CdTiN2 (P3m1)

CdTiN2 was derived from ZnTiN2 (P3m1) by replacing Zn by Cd.

Structure relaxed by r2SCAN in our DFT code. Also run on that structure: the hybrid HSE06 (our DFT code) and RPA@r2SCAN (VASP). Relaxed separately: PBEsol (our DFT code).

Computing times, on virtual CPUs of a shared AMD EPYC server
Method | k-points | One run
r2SCAN (our DFT code) | 13×13×7 | 40 s on 1 CPU
r2SCAN (VASP) | 13×13×7 | not given
PBEsol (our DFT code) | 13×13×7 | 30 s on 1 CPU
r2SCAN+rVV10 (VASP) | 13×13×7 | not given
TASK (VASP) | 13×13×7 | not given
DD-r2SCANH (our DFT code) | 8×8×4 | 32 s on 2 CPUs
HSE06 (our DFT code) | 12×12×7 | 53 s on 4 CPUs
RPA@r2SCAN (VASP) | n/a | not given
One run is the wall time to compute the 4-atom cell from scratch, at fixed geometry with those k-points, plus any analysis of its bands, orbitals and charges, which differs between methods. One run of DD-r2SCANH (our DFT code) leaves out the run for its permittivity. The RPA's time for a cell covers about twenty starts of its program, on the primitive cell and several k-meshes, which count as one run.

A machine-learned potential finds that this structure, once disturbed, distorts and gains at least 11 meV per atom. The RPA's numerical error is about 5 meV per atom in a crystal with a clear gap and 15 in one without, or at times three times that, so it doesn't resolve smaller differences.

The crystal is trigonal (P3m1). Its primitive cell in extended XYZ format, in Å:
4
Lattice="3.1286 0 0 -1.5643 2.7095 0 0 0 5.7025" pbc="T T T"
N 0 0 3.483
N 1.564 0.903 1.361
Ti 0 1.806 2.571
Cd 0 0 5.623

Ti has 6 N at 2.02 to 2.17 Å; Cd has 4 N at 2.14 to 2.31 Å.

At 0 K, PBEsol finds it unstable against strain.

Property | r2SCAN | HSE06 | PBEsol | RPA@r2SCAN
Band gap (eV) | 0.98 | 1.69 | 0.68 | n/a
Formation energy (eV/atom) | −0.748 | n/a | −0.654 | −0.604
Volume per atom (Å³) | 12.09 | n/a | 11.87 | n/a
Harmonic-mean electron mass (m_e) | 0.299 | 0.316 | 0.276 | n/a
Harmonic-mean hole mass (m_e) | 0.40 | 0.41 | 0.37 | n/a
Highest TO phonon at Γ (cm⁻¹) | n/a | n/a | 654 | n/a

In r2SCAN the gap is direct; the valence edge is mainly N p; the conduction edge is mainly Cd s and Ti d.